AgRhS2 (R3m)

This crystal was built from AgRhS2 (R-3m) by relaxing it anew from a structure of space group R3m.

Structure relaxed by HSE06 in the program VASP. Also run on that structure: RPA@r2SCAN (VASP). Relaxed separately: r2SCAN (VASP).

Computing times, on virtual CPUs of a shared Intel Xeon server
Method | k-points | One run
HSE06 (VASP) | 6×6×6 | not given
r2SCAN (VASP) | 9×9×9 | not given
SCAN (VASP) | 9×9×9 | not given
DD-PBE0 (VASP) | 5×5×5 | not given
RPA@r2SCAN (VASP) | n/a | not given
PBEsol+DMFT (w2dynamics) | 12×12×12 | 5.7 min on 8 CPUs
One run is the wall time to compute the 4-atom cell from scratch, at fixed geometry with those k-points, plus any analysis of its bands, orbitals and charges, which differs between methods. One run of DD-PBE0 (VASP) leaves out the run for its permittivity. Semilocal runs correct the energies, forces and stresses of HSE06 (VASP) for a coarse k-mesh, and a single run's time leaves them out. The RPA's time for a cell covers about twenty starts of its program, on the primitive cell and several k-meshes, which count as one run. DMFT's k-points and times are for primitive cells, which can have fewer atoms, and one run covers its bands and all the iterations of its loop.

A machine-learned potential finds that this structure, once disturbed, distorts and gains at least 58 meV per atom. The formation energy's elemental references include the S8 molecule. The RPA's numerical error is about 5 meV per atom in a crystal with a clear gap and 15 in one without, or at times three times that, so it doesn't resolve smaller differences.

The crystal is trigonal (R3m). Its primitive cell in extended XYZ format, in Å:
4
Lattice="-3.5401 0 0 1.7701 -3.0659 0 1.7701 1.022 6.6722" pbc="T T T"
S 1.77 -1.022 4.847
S 0 0 2.44
Rh 0 -2.044 3.602
Ag 0 0 0.012

At 0 K, PBEsol in the program Quantum ESPRESSO finds no imaginary vibration at the zone centre, though the machine-learned potential SevenNet-l3i5 finds it unstable, with imaginary vibration at the zone centre (down to 30i cm⁻¹). In HSE06 another structure, of space group R-3m, lies 48 meV/atom lower. In RPA@r2SCAN (VASP), at the HSE06 geometry, another structure, of space group R-3m, lies 26 meV/atom lower.

Method | Band gap (eV) | Formation energy (eV/atom) | Volume per atom (Å³) | Harmonic-mean electron mass (m_e)
HSE06 | 1.61 | −0.507 | 18.10 | n/a
r2SCAN | 0.80 | −0.433 | 18.13 | 0.285
RPA@r2SCAN | n/a | −0.433 | n/a | n/a

In HSE06 the gap is indirect; the valence edge is mainly S p and Rh d. The machine-learned potential SevenNet-l3i5 disagrees on the formation energy, giving −0.285 eV/atom. All-electron LDA in the program FLEUR disagrees on the band gap, giving 0.37 eV. Dynamical mean-field theory (PBEsol+DMFT in w2dynamics; U = 4.5 eV and J = 0.67 eV on Rh d; a static U of 3 eV on S p) describes the paramagnet at 600 K. Such results depend on U and J, and a gap is typically 0.6 eV off. The paramagnet is an insulator, whose states are 35% Rh d just below the gap and 44% just above. It has a gap of about 1.0 eV and no large unscreened d moment.